Dy2CoGe2 (C2/m)

The starting structure is Materials Project mp-1101087.

Method
VASP relaxed the atoms and the lattice in PBE, with PBE PAW potentials (Co, Ge_d, Dy_3), a 520 eV cutoff, Gaussian smearing of 0.1 eV and 7×7×3 k-points along the computed cell's own vectors. The spins are collinear and spin–orbit coupling is left out, so no moment has an orbital part. An atom's moment is the part within a sphere round it, so the atoms' moments needn't add up to the cell's.

Computing times, on virtual CPUs of a shared server
Method | k-points | Work | Runs | Total CPU time
PBE (VASP) | 7×7×3 | 1 cell of 10 atoms, relaxed | 11 | 8.8 h
A total includes any relaxation, mostly from another method's geometry, and further runs for band edges, spin states, other properties or references, whose cells and meshes can differ.

The 4f electrons of Dy are frozen in the core, as in Dy³⁺, so no computed moment includes theirs. By Hund's rules the free ion has 10 μB, from spin and orbit together, and a crystal's field can lower that. The PBE formation energy is against the pure elements, each relaxed by the same method, and has no fitted corrections. In a test on known compounds, such values lay typically 0.05 eV per atom from measured enthalpies, and over 0.18 in one case of ten. It doesn't show whether the crystal is stable against other compounds.

Structure
The crystal is monoclinic (C2/m). Its 10-atom cell in JSON:
{"lattice_angstrom": [[5.2258, -2.0947, 0.0043], [5.2258, 2.0947, 0.0043], [-4.7283, 0.0, 9.0417]], "species": ["Co", "Co", "Ge", "Ge", "Ge", "Ge", "Dy", "Dy", "Dy", "Dy"], "fractional": [[0.7254, 0.7254, 0.3443], [0.2746, 0.2746, 0.6557], [0.514, 0.514, 0.8777], [0.486, 0.486, 0.1223], [0.6582, 0.6582, 0.5606], [0.3418, 0.3418, 0.4394], [0.811, 0.811, 0.8841], [0.189, 0.189, 0.1159], [0.9943, 0.9943, 0.6672], [0.0057, 0.0057, 0.3328]]}

Spin moments in μB, without the 4f electrons of Dy, in the same order of atoms:
PBE: 0.00 0.00 0.00 0.00 0.00 0.00 0.00 0.00 0.00 0.00

Results
Property | Method and value
Net spin moment of the 10-atom cell, without the 4f electrons of Dy | PBE gives 0.00 μB
Formation energy | PBE gives −0.752 eV/atom
Volume | PBE gives 19.80 Å³ per atom

In PBE the state given has no atom with a moment of 0.1 μB or more, and no gap or one of under 0.1 eV. Its spins started with sizes of 2.5 μB on Co. The crystal was first relaxed from a start with parallel spins, and two other patterns of signs were then tried at that geometry. Both ended with much the same moments as the first. An order that wasn't tried may lie lower. The relaxation kept the symmetry of the atoms and their starting spins. Any distortions of under 0.02 Å were then averaged out.